Relaxed structures: TiW

In TiW, every Ti atom was replaced by Al, Cu, Nb or Ta. Each began in the structure of TiW, and the atoms and the lattice relaxed within its symmetry.

CuW (P4/mmm), relaxed in PBEsol:
{"group": "P4/mmm", "cell": {"a": 2.62, "c": 3.953}, "sites": [["Cu", "1a", 0, 0, 0], ["W", "1d", 0.5, 0.5, 0.5]]}

AlW (Cmmm), held on the lattice of TiW, relaxed in PBEsol:
{"group": "Cmmm", "cell": {"a": 3.138, "b": 4.508, "c": 4.423}, "sites": [["Al", "2a", 0, 0, 0], ["W", "2c", 0, 0.5, 0.5]]}
